Computed properties of BaAl2SiSn (P3m1)

This crystal was derived from SrAl2SiSn (P3m1) by replacing Sr by Ba.

How was it computed?
Structure relaxed by r2SCAN in our DFT code. Relaxed separately: the hybrid HSE06 (our DFT code).

Computing times, on virtual CPUs of a shared AMD EPYC server
Method | k-points | One run
r2SCAN (our DFT code) | 10×10×5 | 60 s on 1 CPU
r2SCAN+SOC (our DFT code) | 10×10×5 | 1.8 min on 1 CPU
HSE06 (our DFT code) | 8×8×4 | 68 s on 2 CPUs
One run is the wall time to compute the 5-atom cell from scratch, at fixed geometry with those k-points, plus any analysis of its bands, orbitals and charges, which differs between methods.

The plasma energy is the unscreened one, from the bands' slopes on the Fermi surface, which was sampled on a fine grid of its own, and not on the k-mesh. It is not the plasmon's energy, which is shifted by transitions between bands. Among metals that have been measured, Drude fits to optical data mostly come within 10% of such values for simple and noble metals. They are up to about 40% lower for transition metals and their compounds, and lower still for strongly correlated ones. The mean over directions is a root mean square, and can be far from the value in any one direction: here the values in the basal plane and along c differ by a factor of up to 2.1. The product ρλ of resistivity and mean free path follows from the Fermi surface alone, which was sampled on a fine grid of its own, and not on the k-mesh. It assumes one mean free path λ for all electrons, and gives neither ρ nor λ by itself. The smaller it is, the less resistivity a thin film's or wire's surfaces add. As a guide to real films it is rough: among metals that have been measured, fits to resistivity against thickness match it for some, and are larger for most, at times tenfold. The mean over directions is a harmonic one, and can be far from the value in any one direction: here the values in the basal plane and along c differ by a factor of up to 2.9. HSE06 tends to make a metal's bands too wide and its moments too large, so a GGA is often nearer to measurement.

Where are the atoms?
The crystal is trigonal (P3m1). Its primitive cell in JSON:
{"lattice_angstrom": [[4.4088, 0.0, 0.0], [-2.2044, 3.8182, 0.0], [0.0, 0.0, 8.032]], "species": ["Al", "Al", "Si", "Ba", "Sn"], "fractional": [[0.3333, 0.6667, 0.3511], [0.6667, 0.3333, 0.5879], [0.6667, 0.3333, 0.2688], [0.0, 0.0, 0.9972], [0.3333, 0.6667, 0.7021]]}

What is known of its stability?
At 0 K, HSE06 finds it unstable against strain.

What does the calculation predict?
Method | Formation energy (eV/atom) | Volume per atom (Å³) | Drude plasma energy (mean over directions), in eV | Resistivity times mean free path, ρλ (mean over directions), in 10⁻¹⁶ Ω m²
r2SCAN | −0.315 | 27.04 | 1.98 | 60.1
HSE06 | −0.290 | 26.96 | n/a | n/a

It has no band gap in r2SCAN. It has none in HSE06 either. PBEsol in our DFT code disagrees on the resistivity times mean free path, ρλ (mean over directions), giving 40.8 × 10⁻¹⁶ Ω m². N12 in the program VASP disagrees on the formation energy, giving −0.147 eV/atom.